Magnetic moments of HoCr12B6 (R-3m)

The starting structure is that of GdNi12B6 (R-3m), with Gd replaced by Ho, and Ni replaced by Cr.

Method
VASP relaxed the atoms and the lattice in PBE, with PBE PAW potentials (B, Cr_pv, Ho_3), a 520 eV cutoff, Gaussian smearing of 0.1 eV and 5×5×5 k-points along the computed cell's own vectors. The spins are collinear and spin–orbit coupling is left out, so no moment has an orbital part. An atom's moment is the part within a sphere round it, so the atoms' moments needn't add up to the cell's.

Computing times, on virtual CPUs of a shared Intel Xeon server
Method | k-points | Work | Runs | Total CPU time
PBE (VASP) | 5×5×5 | 1 cell of 19 atoms, relaxed | 5 | 3.7 h
A total includes any relaxation, mostly from another method's geometry, and further runs for band edges, spin states, other properties or references, whose cells and meshes can differ.

A machine-learned potential finds that the relaxed structure, once disturbed, distorts and gains about 74 meV per atom or more. The 4f electrons of Ho are frozen in the core, as in Ho³⁺, so no computed moment includes theirs. By Hund's rules the free ion has 10 μB, from spin and orbit together, and a crystal's field can lower that. The PBE formation energy is against the pure elements, each relaxed by the same method, and has no fitted corrections. In a test on known compounds, such values lay typically 0.05 eV per atom from measured enthalpies, and over 0.18 in one case of ten. It doesn't show whether the crystal is stable against other compounds.

Results
Property | Method and value
Net spin moment of the 19-atom cell, without the 4f electrons of Ho | PBE gives 0.00 μB
Formation energy | PBE gives −0.140 eV/atom
Volume | PBE gives 10.75 Å³ per atom

In PBE the state given has no atom with a moment of 0.1 μB or more, and no gap or one of under 0.1 eV. Its spins started with sizes of 3 μB on Cr. The crystal was first relaxed from a start with parallel spins, and two other patterns of signs were then tried at that geometry. Both ended with much the same moments as the first. An order that wasn't tried may lie lower. The relaxation kept the symmetry of the atoms and their starting spins. Any distortions of under 0.02 Å were then averaged out.

Structure
The crystal is trigonal, R-3m (No. 166, hexagonal axes), with a = 9.696 Å, c = 7.523 Å. These and the sites are of the conventional cell, and the computed one has 19 atoms.

Element | Site | Position | Spin moment in PBE, without the 4f electrons of Ho (μB)
B | 18h | 0.1760, 0.3520, 0.0705 | 0.00
Cr | 18g | 0, 0.3799, 1/2 | 0.00
Cr | 18h | 0.0884, 0.1768, 0.3545 | 0.00
Ho | 3a | 0, 0, 0 | 0.00